Relaxed structures: ReSTe

In ReSTe at 2 GPa, every Re atom was replaced by Ti, V or W. Each began in the structure of ReSTe, and the atoms and the lattice relaxed at 2 GPa within its symmetry.

TiSTe (R3m), at 2 GPa, relaxed in PBE+D3(BJ) (GPAW):
{"group": "R3m", "cell": {"a": 3.442, "c": 18.262}, "sites": [["S", "3a", 0, 0, 0.2492], ["Te", "3a", 0, 0, 0.4284], ["Ti", "3a", 0, 0, 0.9884]]}

VSTe (R3m), at 2 GPa, spin-polarized, relaxed in PBE+D3(BJ) (GPAW):
{"group": "R3m", "cell": {"a": 3.316, "c": 17.943}, "sites": [["S", "3a", 0, 0, 0.249], ["Te", "3a", 0, 0, 0.4276], ["V", "3a", 0, 0, 0.9894]]}
